Relaxed structures: MnFeO3

Hydrostatic pressure was applied to MnFeO3. The atoms and the lattice relaxed at each pressure.

MnFeO3 (R3c), at 3 GPa, spin-polarized, relaxed in PBEsol (VASP):
{"group": "R3c", "cell": {"a": 4.926, "c": 13.341}, "sites": [["Fe", "6a", 0, 0, 0.3555], ["Mn", "6a", 0, 0, 0.1541], ["O", "18b", 0.0122, 0.3707, 0.4135]]}

MnFeO3 (R3c), at 6 GPa, spin-polarized, relaxed in PBEsol (VASP):
{"group": "R3c", "cell": {"a": 4.673, "c": 13.431}, "sites": [["Fe", "6a", 0, 0, 0.3441], ["Mn", "6a", 0, 0, 0.155], ["O", "18b", 0.0013, 0.3157, 0.7503]]}

MnFeO3 (R3c), at 12 GPa, spin-polarized, relaxed in PBEsol (VASP) (doubtful):
{"group": "R3c", "cell": {"a": 4.639, "c": 13.372}, "sites": [["Fe", "6a", 0, 0, 0.156], ["Mn", "6a", 0, 0, 0.3447], ["O", "18b", 0.0179, 0.3501, 0.9164]]}
